Computed properties of Sn2Zn3SSe4 (Cm)

This crystal was modelled from Sn2Ge3SSe4 (Cm; itself made from GeSe by substitution) by replacing Ge by Zn.

VASP relaxed the cell in r2SCAN, with PBE PAW potentials (S, Zn, Se, Sn_d), a 500 eV cutoff, Gaussian smearing of 0.1 eV. A copy was also relaxed with PBEsol (VASP) and the machine-learned potential MACE-MPA-0.

Computing times, on virtual CPUs of a shared Intel Xeon server
Method | k-points | One run
r2SCAN (VASP) | 7×7×5 | not given
r2SCAN (GPAW) | 7×7×5 | 8.1 min on 8 CPUs
PBEsol (VASP) | 7×7×5 | not given
MACE-MPA-0 | n/a | under 1 s on 1 CPU
One run is the wall time to compute the 10-atom cell from scratch, at fixed geometry with those k-points, plus any analysis of its bands, orbitals and charges, which differs between methods.

A machine-learned potential finds that this structure, once disturbed, distorts and gains at least 97 meV per atom. The formation energy's elemental references include the S8 molecule. The density of states is a broadened average over interpolated bands, and can be 20% or more from the value at the Fermi level itself.

The crystal is monoclinic (Cm). Its primitive cell in fractional coordinates:
a, b, c = 7.05, 7.05, 8.97 Å; α, β, γ = 132.54°, 132.54°, 48.37°
S 0.7446 0.7446 0.6294
Zn 0.9768 0.9768 0.0068
Zn 0.2127 0.2127 0.6063
Zn 0.7916 0.7916 0.4234
Se 0.2606 0.2606 0.3668
Se 0.5092 0.5092 0.008
Se 0.9095 0.9095 0.2066
Se 0.0988 0.0988 0.7475
Sn 0.4018 0.4018 0.2089
Sn 0.5943 0.5943 0.7965

At 0 K, MACE-MPA-0 finds it unstable, with imaginary vibration at the zone centre (down to 132i cm⁻¹).

Property | r2SCAN | PBEsol | MACE-MPA-0
Formation energy (eV/atom) | −0.455 | −0.399 | −0.413
Volume per atom (Å³) | 22.37 | 21.39 | 23.60
Density of states at E_F (states/eV per atom) | 0.07 | 0.15 | n/a

It has no band gap in r2SCAN.